Relaxed structures: LiIrS2

In LiIrS2, every S atom was replaced by O, Se or Te. Each began in the structure of LiIrS2, and the atoms and the lattice relaxed within its symmetry.

LiIrO2 (P-3m1), unstable to distortion according to a learned potential, relaxed in PBEsol (VASP):
{"group": "P-3m1", "cell": {"a": 3.121, "c": 4.903}, "sites": [["Ir", "1b", 0, 0, 0.5], ["Li", "1a", 0, 0, 0], ["O", "2d", "1/3", "2/3", 0.2899]]}

LiIrO2 (P-3m1), unstable to distortion according to a learned potential, relaxed in LDA (our DFT code):
{"group": "P-3m1", "cell": {"a": 3.09, "c": 4.819}, "sites": [["Ir", "1b", 0, 0, 0.5], ["Li", "1a", 0, 0, 0], ["O", "2d", "1/3", "2/3", 0.2896]]}

LiIrO2 (P-3m1), unstable to distortion according to a learned potential, relaxed in r2SCAN+D3(BJ)-ATM (our DFT code):
{"group": "P-3m1", "cell": {"a": 3.098, "c": 4.897}, "sites": [["Ir", "1b", 0, 0, 0.5], ["Li", "1a", 0, 0, 0], ["O", "2d", "1/3", "2/3", 0.2837]]}

LiIrSe2 (P-3m1), relaxed in LDA (our DFT code):
{"group": "P-3m1", "cell": {"a": 3.786, "c": 5.508}, "sites": [["Ir", "1b", 0, 0, 0.5], ["Li", "1a", 0, 0, 0], ["Se", "2d", "1/3", "2/3", 0.2826]]}

LiIrSe2 (P-3m1), relaxed in r2SCAN+D3(BJ)-ATM (our DFT code):
{"group": "P-3m1", "cell": {"a": 3.793, "c": 5.706}, "sites": [["Ir", "1b", 0, 0, 0.5], ["Li", "1a", 0, 0, 0], ["Se", "2d", "1/3", "2/3", 0.283]]}

LiIrTe2 (P-3m1), relaxed in PBEsol (VASP):
{"group": "P-3m1", "cell": {"a": 4.115, "c": 5.746}, "sites": [["Ir", "1b", 0, 0, 0.5], ["Li", "1a", 0, 0, 0], ["Te", "2d", "1/3", "2/3", 0.2819]]}

LiIrTe2 (P-3m1), relaxed in LDA (our DFT code):
{"group": "P-3m1", "cell": {"a": 4.094, "c": 5.601}, "sites": [["Ir", "1b", 0, 0, 0.5], ["Li", "1a", 0, 0, 0], ["Te", "2d", "1/3", "2/3", 0.2774]]}

LiIrTe2 (P-3m1), relaxed in r2SCAN+D3(BJ)-ATM (our DFT code):
{"group": "P-3m1", "cell": {"a": 4.099, "c": 5.896}, "sites": [["Ir", "1b", 0, 0, 0.5], ["Li", "1a", 0, 0, 0], ["Te", "2d", "1/3", "2/3", 0.282]]}

LiIrSe2 (P-3m1), held on the lattice of LiIrS2, relaxed in r2SCAN (our DFT code):
{"group": "P-3m1", "cell": {"a": 3.613, "c": 5.618}, "sites": [["Ir", "1b", 0, 0, 0.5], ["Li", "1a", 0, 0, 0], ["Se", "2d", "1/3", "2/3", 0.2678]]}

LiIrSe2 (P-3m1), held on the lattice of LiIrS2, relaxed in PBEsol (VASP):
{"group": "P-3m1", "cell": {"a": 3.612, "c": 5.509}, "sites": [["Ir", "1b", 0, 0, 0.5], ["Li", "1a", 0, 0, 0], ["Se", "2d", "1/3", "2/3", 0.2659]]}

LiIrSe2 (P-3m1), held on the lattice of LiIrS2, relaxed in LDA (our DFT code):
{"group": "P-3m1", "cell": {"a": 3.59, "c": 5.406}, "sites": [["Ir", "1b", 0, 0, 0.5], ["Li", "1a", 0, 0, 0], ["Se", "2d", "1/3", "2/3", 0.2631]]}

LiIrSe2 (P-3m1), held on the lattice of LiIrS2, relaxed in r2SCAN+D3(BJ)-ATM (our DFT code):
{"group": "P-3m1", "cell": {"a": 3.602, "c": 5.553}, "sites": [["Ir", "1b", 0, 0, 0.5], ["Li", "1a", 0, 0, 0], ["Se", "2d", "1/3", "2/3", 0.2651]]}
